Crystal record: CaCuOS (P4/nmm)

This crystal was modelled from CaNiOTe (P4/nmm) by replacing Ni by Cu, then replacing Te by S.

Method
r2SCAN: meta-GGA DFT (VASP), gave the structure
PBEsol: plane-wave DFT (GPAW), relaxed for itself
SevenNet-0: machine-learned potential, relaxed for itself
PBEsol+D3(BJ): plane-wave DFT (VASP), relaxed for itself

Computing times, on virtual CPUs of a shared Intel Xeon server
Method | k-points | One run
r2SCAN (VASP) | 10×10×4 | not given
r2SCAN (GPAW) | 10×10×4 | 9.4 min on 8 CPUs
PBEsol (GPAW) | 10×10×4 | 3.1 min on 6 CPUs
PBEsol+D3(BJ) (VASP) | 10×10×4 | not given
SevenNet-0 | n/a | under 1 s on 1 CPU
PBEsol+DMFT (w2dynamics) | 10×10×4 | not given
One run is the wall time to compute the 8-atom cell from scratch, at fixed geometry with those k-points, plus any analysis of its bands, orbitals and charges, which differs between methods. DMFT's k-points and times are for primitive cells, which can have fewer atoms, and one run covers its bands and all the iterations of its loop.

A machine-learned potential finds that this structure, once disturbed, distorts and gains at least 236 meV per atom. The formation energy's elemental references include the S8 molecule. The density of states is a broadened average over interpolated bands, and can be 20% or more from the value at the Fermi level itself.

Structure
The crystal is tetragonal, P4/nmm (No. 129, origin choice 1), with a = 3.697 Å, c = 10.723 Å. Its sites are O 2a (0, 0, 0); Ca 2c (1/2, 0, 0.1093); Cu 2c (0, 1/2, 0.4088); S 2c (1/2, 0, 0.3766).

Stability
At 0 K, SevenNet-0 finds it unstable, with imaginary vibration at the zone centre (down to 168i cm⁻¹).

Properties
Property | r2SCAN | PBEsol | SevenNet-0 | PBEsol+D3(BJ)
Formation energy (eV/atom) | −1.236 | −1.133 | −1.122 | −1.196
Volume per atom (Å³) | 18.32 | 17.58 | 19.11 | 16.73
Density of states at E_F (states/eV per atom) | 0.93 | 0.89 | n/a | 0.84

It has no band gap in r2SCAN, and the states at the Fermi level are mainly O p and Cu d. MS-B86bl in the program VASP has no result, as its relaxation didn't settle in 14 steps. The hybrid HSE06 in the program VASP has no result, as it failed a test of convergence. Dynamical mean-field theory (PBEsol+DMFT in w2dynamics; U = 9.4 eV and J = 0.98 eV on Cu d; a static U of 8 eV on O p and 3 eV on S p) describes the paramagnet at 600 K. Such results depend on U and J, and some true Mott insulators stay metals. The paramagnet is a Fermi liquid. It has a mass enhancement of 1.0 and no large unscreened d moment.